Relaxed structures: TiSnS2Se2

One point defect at a time was put into TiSnS2Se2: Ti vacancy; Se vacancy; S-on-Sn antisite. The perfect cell has 54 atoms. Its lattice was held, and the atoms relaxed.

A neutral Ti vacancy in TiSnS2Se2 (P-3m1), 54-atom cell, relaxed in r2SCAN+D3(BJ) (our DFT code):
{"group": "R-3m", "cell": {"a": 10.904, "c": 35.764}, "sites": [["S", "18h", 0.0967, 0.5484, 0.7022], ["S", "18h", 0.1098, 0.2195, 0.3696], ["S", "18h", 0.1106, 0.2211, 0.704], ["Se", "18h", 0.1109, 0.5554, 0.5462], ["Se", "18h", 0.111, 0.222, 0.5462], ["Se", "18h", 0.1111, 0.2221, 0.2126], ["Sn", "3b", 0, 0, 0.5], ["Sn", "6c", 0, 0, 0.1662], ["Sn", "18g", 0, 0.3336, 0.5], ["Ti", "6c", 0, 0, 0.3341], ["Ti", "18f", 0, 0.3271, 0]]}

A neutral Ti vacancy in TiSnS2Se2 (P-3m1), 54-atom cell, relaxed in rVV10 (our DFT code):
{"group": "R-3m", "cell": {"a": 11.079, "c": 35.646}, "sites": [["S", "18h", 0.0962, 0.5481, 0.7038], ["S", "18h", 0.1102, 0.2203, 0.3694], ["S", "18h", 0.1106, 0.5553, 0.3709], ["Se", "18h", 0.1109, 0.2218, 0.5481], ["Se", "18h", 0.1109, 0.5555, 0.5478], ["Se", "18h", 0.1109, 0.5555, 0.8811], ["Sn", "3b", 0, 0, 0.5], ["Sn", "6c", 0, 0, 0.1663], ["Sn", "18g", 0, 0.3335, 0.5], ["Ti", "6c", 0, 0, 0.3354], ["Ti", "18f", 0, 0.3219, 0]]}

A neutral Ti vacancy in TiSnS2Se2 (P-3m1), 54-atom cell, relaxed in LDA (CP2K):
{"group": "R-3m", "cell": {"a": 10.729, "c": 34.383}, "sites": [["S", "18h", 0.0969, 0.5484, 0.7038], ["S", "18h", 0.1101, 0.2202, 0.3709], ["S", "18h", 0.1104, 0.2209, 0.7054], ["Se", "18h", 0.1105, 0.5553, 0.5483], ["Se", "18h", 0.111, 0.2219, 0.5485], ["Se", "18h", 0.111, 0.222, 0.2146], ["Sn", "3b", 0, 0, 0.5], ["Sn", "6c", 0, 0, 0.166], ["Sn", "18g", 0, 0.3335, 0.5], ["Ti", "6c", 0, 0, 0.3342], ["Ti", "18f", 0, 0.3265, 0]]}

A neutral Se vacancy in TiSnS2Se2 (P-3m1), 54-atom cell, spin-polarized, relaxed in r2SCAN+D3(BJ) (our DFT code):
{"group": "R3m", "cell": {"a": 10.904, "c": 35.764}, "sites": [["S", "3a", 0, 0, 0.148], ["S", "3a", 0, 0, 0.4808], ["S", "3a", 0, 0, 0.8142], ["S", "9b", 0.1107, 0.5553, 0.0744], ["S", "9b", 0.1107, 0.2215, 0.0744], ["S", "9b", 0.1108, 0.5554, 0.4078], ["S", "18c", 0.0002, 0.3334, 0.8144], ["Se", "3a", 0, 0, 0.3243], ["Se", "3a", 0, 0, 0.658], ["Se", "9b", 0.1094, 0.5547, 0.8994], ["Se", "9b", 0.1097, 0.2193, 0.5657], ["Se", "9b", 0.1103, 0.5551, 0.5637], ["Se", "18c", 0.0073, 0.3403, 0.6573], ["Sn", "9b", 0.2211, 0.4422, 0.6083], ["Sn", "9b", 0.2215, 0.1108, 0.2782], ["Sn", "9b", 0.222, 0.4439, 0.2792], ["Ti", "9b", 0.2217, 0.1109, 0.7774], ["Ti", "9b", 0.2219, 0.1109, 0.1112], ["Ti", "9b", 0.2219, 0.4439, 0.1111]]}

A neutral Se vacancy in TiSnS2Se2 (P-3m1), 54-atom cell, spin-polarized, relaxed in rVV10 (our DFT code) (doubtful):
{"group": "R3m", "cell": {"a": 11.079, "c": 35.646}, "sites": [["S", "3a", 0, 0, 0.1487], ["S", "3a", 0, 0, 0.4808], ["S", "3a", 0, 0, 0.8143], ["S", "9b", 0.1099, 0.555, 0.0742], ["S", "9b", 0.1105, 0.5552, 0.4073], ["S", "9b", 0.1106, 0.2211, 0.074], ["S", "18c", 0.0008, 0.3337, 0.8148], ["Se", "3a", 0, 0, 0.3267], ["Se", "3a", 0, 0, 0.6594], ["Se", "9b", 0.1084, 0.2169, 0.5635], ["Se", "9b", 0.1098, 0.5549, 0.8983], ["Se", "9b", 0.1105, 0.5552, 0.5627], ["Se", "18c", 0.0085, 0.3409, 0.659], ["Sn", "9b", 0.2183, 0.4367, 0.6073], ["Sn", "9b", 0.2207, 0.1104, 0.2788], ["Sn", "9b", 0.2218, 0.4437, 0.2793], ["Ti", "9b", 0.2208, 0.1104, 0.7768], ["Ti", "9b", 0.221, 0.442, 0.1115], ["Ti", "9b", 0.221, 0.1105, 0.1115]]}

A neutral Se vacancy in TiSnS2Se2 (P-3m1), 54-atom cell, spin-polarized, relaxed in LDA (CP2K):
{"group": "R3m", "cell": {"a": 10.729, "c": 34.383}, "sites": [["S", "3a", 0, 0, 0.1498], ["S", "3a", 0, 0, 0.4826], ["S", "3a", 0, 0, 0.8154], ["S", "9b", 0.1097, 0.5549, 0.406], ["S", "9b", 0.1109, 0.5554, 0.7399], ["S", "9b", 0.1111, 0.2222, 0.4063], ["S", "18c", 0.0001, 0.3326, 0.8161], ["Se", "3a", 0, 0, 0.3269], ["Se", "3a", 0, 0, 0.6598], ["Se", "9b", 0.1085, 0.217, 0.563], ["Se", "9b", 0.1097, 0.5548, 0.8976], ["Se", "9b", 0.1111, 0.5555, 0.5626], ["Se", "18c", 0.0078, 0.3411, 0.6593], ["Sn", "9b", 0.2183, 0.4366, 0.6076], ["Sn", "9b", 0.2203, 0.1102, 0.2785], ["Sn", "9b", 0.2221, 0.4441, 0.2791], ["Ti", "9b", 0.2213, 0.1106, 0.7771], ["Ti", "9b", 0.2216, 0.1108, 0.1114], ["Ti", "9b", 0.2217, 0.4434, 0.1114]]}

A neutral S-on-Sn antisite in TiSnS2Se2 (P-3m1), 54-atom cell, relaxed in r2SCAN+D3(BJ) (our DFT code):
{"group": "R-3m", "cell": {"a": 10.904, "c": 35.764}, "sites": [["S", "3b", 0, 0, 0.5], ["S", "18h", 0.1107, 0.5554, 0.7032], ["S", "18h", 0.111, 0.2219, 0.7033], ["S", "18h", 0.1111, 0.5555, 0.0366], ["Se", "18h", 0.1053, 0.2107, 0.5447], ["Se", "18h", 0.11, 0.555, 0.5459], ["Se", "18h", 0.1105, 0.2209, 0.2119], ["Sn", "6c", 0, 0, 0.1658], ["Sn", "18g", 0, 0.3308, 0.5], ["Ti", "3a", 0, 0, 0], ["Ti", "6c", 0, 0, 0.333], ["Ti", "18f", 0, 0.3338, 0]]}

A neutral S-on-Sn antisite in TiSnS2Se2 (P-3m1), 54-atom cell, relaxed in rVV10 (our DFT code):
{"group": "R-3m", "cell": {"a": 11.079, "c": 35.646}, "sites": [["S", "3b", 0, 0, 0.5], ["S", "18h", 0.1099, 0.555, 0.7033], ["S", "18h", 0.1106, 0.2212, 0.7038], ["S", "18h", 0.111, 0.5555, 0.037], ["Se", "18h", 0.1053, 0.2106, 0.5463], ["Se", "18h", 0.1091, 0.5545, 0.5477], ["Se", "18h", 0.1099, 0.2198, 0.2131], ["Sn", "6c", 0, 0, 0.165], ["Sn", "18g", 0, 0.3307, 0.5], ["Ti", "3a", 0, 0, 0], ["Ti", "6c", 0, 0, 0.3316], ["Ti", "18f", 0, 0.3354, 0]]}

A neutral S-on-Sn antisite in TiSnS2Se2 (P-3m1), 54-atom cell, relaxed in LDA (CP2K):
{"group": "R-3m", "cell": {"a": 10.729, "c": 34.383}, "sites": [["S", "3a", 0, 0, 0], ["S", "18h", 0.1106, 0.5553, 0.2046], ["S", "18h", 0.1109, 0.2217, 0.2047], ["S", "18h", 0.111, 0.5555, 0.5381], ["Se", "18h", 0.1046, 0.2092, 0.0466], ["Se", "18h", 0.1088, 0.5544, 0.0482], ["Se", "18h", 0.1097, 0.2195, 0.7136], ["Sn", "6c", 0, 0, 0.3352], ["Sn", "18f", 0, 0.3307, 0], ["Ti", "3b", 0, 0, 0.5], ["Ti", "6c", 0, 0, 0.1672], ["Ti", "18g", 0, 0.3343, 0.5]]}
